Relaxed structures: Mg2Zn3Se5

In Mg2Zn3Se5, every Se atom was replaced by S or Te. Each began in the structure of Mg2Zn3Se5, and the atoms and the lattice relaxed within its symmetry.

Mg2Zn3Se5 (I-4m2), relaxed in WC (SIESTA):
{"group": "I-4m2", "cell": {"a": 4.092, "c": 28.597}, "sites": [["Mg", "4e", 0, 0, 0.3986], ["Se", "2c", 0, 0.5, 0.25], ["Se", "4f", 0, 0.5, 0.0474], ["Se", "4f", 0, 0.5, 0.6553], ["Zn", "2a", 0, 0, 0], ["Zn", "4e", 0, 0, 0.2024]]}

Mg2Zn3S5 (I-4m2), relaxed in r2SCAN (our DFT code):
{"group": "I-4m2", "cell": {"a": 3.882, "c": 27.58}, "sites": [["Mg", "4e", 0, 0, 0.3989], ["S", "2c", 0, 0.5, 0.25], ["S", "4f", 0, 0.5, 0.048], ["S", "4f", 0, 0.5, 0.6543], ["Zn", "2a", 0, 0, 0], ["Zn", "4e", 0, 0, 0.2022]]}

Mg2Zn3S5 (I-4m2), relaxed in WC (SIESTA):
{"group": "I-4m2", "cell": {"a": 3.877, "c": 27.463}, "sites": [["Mg", "4e", 0, 0, 0.3985], ["S", "2c", 0, 0.5, 0.25], ["S", "4f", 0, 0.5, 0.0475], ["S", "4f", 0, 0.5, 0.6555], ["Zn", "2a", 0, 0, 0], ["Zn", "4e", 0, 0, 0.2028]]}

Mg2Zn3Te5 (I-4m2), relaxed in WC (SIESTA):
{"group": "I-4m2", "cell": {"a": 4.388, "c": 31.22}, "sites": [["Mg", "4e", 0, 0, 0.1014], ["Te", "2d", 0, 0.5, 0.75], ["Te", "4f", 0, 0.5, 0.1558], ["Te", "4f", 0, 0.5, 0.547], ["Zn", "2b", 0, 0, 0.5], ["Zn", "4e", 0, 0, 0.2974]]}

Mg2Zn3S5 (I-4m2), held on the lattice of Mg2Zn3Se5, relaxed in r2SCAN (our DFT code):
{"group": "I-4m2", "cell": {"a": 4.078, "c": 29.009}, "sites": [["Mg", "4e", 0, 0, 0.3988], ["S", "2c", 0, 0.5, 0.25], ["S", "4f", 0, 0.5, 0.048], ["S", "4f", 0, 0.5, 0.6544], ["Zn", "2a", 0, 0, 0], ["Zn", "4e", 0, 0, 0.2024]]}

Mg2Zn3S5 (I-4m2), held on the lattice of Mg2Zn3Se5, relaxed in PBEsol (our DFT code):
{"group": "I-4m2", "cell": {"a": 4.058, "c": 28.94}, "sites": [["Mg", "4e", 0, 0, 0.3987], ["S", "2c", 0, 0.5, 0.25], ["S", "4f", 0, 0.5, 0.0476], ["S", "4f", 0, 0.5, 0.6551], ["Zn", "2a", 0, 0, 0], ["Zn", "4e", 0, 0, 0.2026]]}

Mg2Zn3S5 (I-4m2), held on the lattice of Mg2Zn3Se5, relaxed in WC (SIESTA):
{"group": "I-4m2", "cell": {"a": 4.092, "c": 28.594}, "sites": [["Mg", "4e", 0, 0, 0.3983], ["S", "2c", 0, 0.5, 0.25], ["S", "4f", 0, 0.5, 0.047], ["S", "4f", 0, 0.5, 0.6563], ["Zn", "2a", 0, 0, 0], ["Zn", "4e", 0, 0, 0.2031]]}
